Relaxed structures: Sr2GeO4

The crystal structure of Sr2GeO4 was changed from P21/c to P21/m or Ama2. The composition was held, and the atoms and the lattice relaxed within each structure's symmetry.

Sr2GeO4 (P21/c), relaxed in vdW-DF3-opt2 (Quantum ESPRESSO):
{"group": "P2_1/c", "cell": {"a": 5.846, "b": 7.224, "c": 11.063, "beta": 116.77}, "sites": [["Ge", "4e", 0.3479, 0.7168, 0.0823], ["O", "4e", 0.1412, 0.6674, 0.6376], ["O", "4e", 0.2662, 0.6697, 0.4237], ["O", "4e", 0.2742, 0.0196, 0.561], ["O", "4e", 0.3235, 0.248, 0.8066], ["Sr", "4e", 0.0186, 0.5026, 0.8006], ["Sr", "4e", 0.2983, 0.1521, 0.0707]]}

Sr2GeO4 (P21/c), relaxed in r2SCAN+D3(BJ) (our DFT code):
{"group": "P2_1/c", "cell": {"a": 5.816, "b": 7.193, "c": 11.044, "beta": 116.9}, "sites": [["Ge", "4e", 0.347, 0.7169, 0.0821], ["O", "4e", 0.1435, 0.6691, 0.6383], ["O", "4e", 0.2639, 0.6709, 0.4246], ["O", "4e", 0.2763, 0.0185, 0.5617], ["O", "4e", 0.326, 0.2464, 0.8083], ["Sr", "4e", 0.0193, 0.5023, 0.8005], ["Sr", "4e", 0.2996, 0.1524, 0.0713]]}

Sr2GeO4 (P21/c), relaxed in PBEsol+D3(BJ) (SIESTA):
{"group": "P2_1/c", "cell": {"a": 5.748, "b": 7.163, "c": 10.892, "beta": 116.42}, "sites": [["Ge", "4e", 0.3485, 0.7155, 0.0825], ["O", "4e", 0.1376, 0.6672, 0.6388], ["O", "4e", 0.2608, 0.6683, 0.4212], ["O", "4e", 0.2761, 0.0239, 0.5633], ["O", "4e", 0.3188, 0.2455, 0.8068], ["Sr", "4e", 0.0202, 0.5015, 0.8031], ["Sr", "4e", 0.2967, 0.147, 0.0703]]}

Sr2GeO4 (P21/m), relaxed in vdW-DF3-opt2 (Quantum ESPRESSO):
{"group": "P2_1/m", "cell": {"a": 5.734, "b": 5.816, "c": 6.955, "beta": 109.41}, "sites": [["Ge", "2e", 0.2494, 0.75, 0.7977], ["O", "2e", 0.4173, 0.75, 0.0641], ["O", "2e", 0.4487, 0.75, 0.6501], ["O", "4f", 0.0388, 0.5144, 0.7406], ["Sr", "2e", 0.1863, 0.25, 0.0333], ["Sr", "2e", 0.2898, 0.25, 0.5703]]}

Sr2GeO4 (P21/m), relaxed in r2SCAN+D3(BJ) (our DFT code):
{"group": "P2_1/m", "cell": {"a": 5.701, "b": 5.803, "c": 6.941, "beta": 109.48}, "sites": [["Ge", "2e", 0.2486, 0.75, 0.797], ["O", "2e", 0.4142, 0.75, 0.0614], ["O", "2e", 0.4483, 0.75, 0.6521], ["O", "4f", 0.0403, 0.5157, 0.74], ["Sr", "2e", 0.1848, 0.25, 0.0318], ["Sr", "2e", 0.2915, 0.25, 0.5707]]}

Sr2GeO4 (Ama2), relaxed in vdW-DF3-opt2 (Quantum ESPRESSO):
{"group": "Ama2", "cell": {"a": 7.92, "b": 9.271, "c": 5.899}, "sites": [["Ge", "4b", 0.25, 0.3038, 0.0045], ["O", "4b", 0.25, 0.1275, 0.8871], ["O", "4b", 0.25, 0.4328, 0.7781], ["O", "8c", 0.0698, 0.3115, 0.1853], ["Sr", "4a", 0, 0, 0.9998], ["Sr", "4b", 0.25, 0.1709, 0.4948]]}

Sr2GeO4 (Ama2), relaxed in r2SCAN+D3(BJ) (our DFT code):
{"group": "Ama2", "cell": {"a": 7.885, "b": 9.255, "c": 5.872}, "sites": [["Ge", "4b", 0.25, 0.304, 0.0045], ["O", "4b", 0.25, 0.1291, 0.8891], ["O", "4b", 0.25, 0.4313, 0.7794], ["O", "8c", 0.0709, 0.313, 0.1837], ["Sr", "4a", 0, 0, 0.9996], ["Sr", "4b", 0.25, 0.1705, 0.495]]}

Sr2GeO4 (Ama2), relaxed in PBEsol+D3(BJ) (SIESTA):
{"group": "Ama2", "cell": {"a": 7.854, "b": 8.941, "c": 5.906}, "sites": [["Ge", "4b", 0.25, 0.2965, 0.0037], ["O", "4b", 0.25, 0.115, 0.8769], ["O", "4b", 0.25, 0.4321, 0.7789], ["O", "8c", 0.0661, 0.2983, 0.1839], ["Sr", "4a", 0, 0, 0.0133], ["Sr", "4b", 0.25, 0.1724, 0.4945]]}
